Relaxed structures: WSi2

The crystal structure of WSi2 was changed from P6222 to MoSi2 type, AlB2 type or fluorite. The composition was held, and the atoms and the lattice relaxed within each structure's symmetry.

WSi2 (I4/mmm), relaxed in r2SCAN (VASP):
{"group": "I4/mmm", "cell": {"a": 3.213, "c": 7.805}, "sites": [["Si", "4e", 0, 0, 0.3347], ["W", "2a", 0, 0, 0]]}

WSi2 (P6/mmm), unstable to distortion according to a learned potential, relaxed in r2SCAN (VASP):
{"group": "P6/mmm", "cell": {"a": 4.299, "c": 2.578}, "sites": [["Si", "2d", "1/3", "2/3", 0.5], ["W", "1a", 0, 0, 0]]}

WSi2 (Fm-3m), unstable to distortion according to a learned potential, relaxed in r2SCAN (VASP):
{"group": "Fm-3m", "cell": {"a": 5.853}, "sites": [["Si", "8c", 0.25, 0.25, 0.25], ["W", "4a", 0, 0, 0]]}
